Magnetic moments of EuCu8Si4 (I4/m)

The starting structure is that of BaCu8P4 (I4/m), with Ba replaced by Eu, and P replaced by Si.

Method
VASP relaxed the atoms and the lattice in PBE+U, with PBE PAW potentials (Si, Cu, Eu), a 520 eV cutoff, Gaussian smearing of 0.1 eV, U = 6 eV on Eu f and 7×7×7 k-points along the computed cell's own vectors. The spins are collinear and spin–orbit coupling is left out, so no moment has an orbital part. An atom's moment is the part within a sphere round it, so the atoms' moments needn't add up to the cell's. In a test, a search of spin orders like the one below ended with antiparallel spins for three in four known antiferromagnets, and with parallel ones for seven in eight ferromagnets.

Computing times, on virtual CPUs of a shared Intel Xeon server
Method | k-points | Work | Runs | Total CPU time
PBE+U (VASP) | 7×7×7 | 1 cell of 13 atoms, relaxed | 7 | 67 h
A total includes any relaxation, mostly from another method's geometry, and further runs for band edges, spin states, other properties or references, whose cells and meshes can differ.

The PBE+U formation energy is against the pure elements, each relaxed by the same method, and has no fitted corrections. In a test on known compounds, such values lay typically 0.05 eV per atom from measured enthalpies, and over 0.18 in one case of ten. It doesn't show whether the crystal is stable against other compounds.

Structure
The crystal is tetragonal (I4/m). Its 13-atom cell in JSON:
{"lattice_angstrom": [[0.0, 0.0, -3.7883], [5.1501, -5.1501, -1.8941], [-5.1501, -5.1501, 1.8941]], "species": ["Si", "Si", "Si", "Si", "Cu", "Cu", "Cu", "Cu", "Cu", "Cu", "Cu", "Cu", "Eu"], "fractional": [[0.2396, 0.3367, 0.8159], [0.7604, 0.6633, 0.1841], [0.5763, 0.1841, 0.3367], [0.4237, 0.8159, 0.6633], [0.3437, 0.4289, 0.1163], [0.2274, 0.1163, 0.5711], [0.3713, 0.6416, 0.3842], [0.6287, 0.3584, 0.6158], [0.0129, 0.6158, 0.6416], [0.7726, 0.8837, 0.4289], [0.9871, 0.3842, 0.3584], [0.6563, 0.5711, 0.8837], [0.0, 0.0, 0.0]]}

Spin moments in μB, in the same order of atoms:
PBE+U: −0.01 −0.01 −0.01 −0.01 −0.01 −0.01 0.00 0.00 0.00 −0.01 0.00 −0.01 6.73

Results
Net spin moment of the 13-atom cell: PBE+U gives 6.98 μB
Formation energy: PBE+U gives −0.106 eV/atom
Volume: PBE+U gives 15.46 Å³ per atom

In PBE+U the state given has parallel spins, and no gap or one of under 0.1 eV. Its spins started with sizes of 7 μB on Eu. The crystal was first relaxed from a start with parallel spins, and two other patterns of signs were then tried at that geometry. The first state is the one given. The nearest other had antiparallel spins that cancel, and lay within 1 meV per atom of Eu of it, above or below. So small a difference leaves the true order open. The relaxation kept the symmetry of the atoms and their starting spins. Any distortions of under 0.02 Å were then averaged out.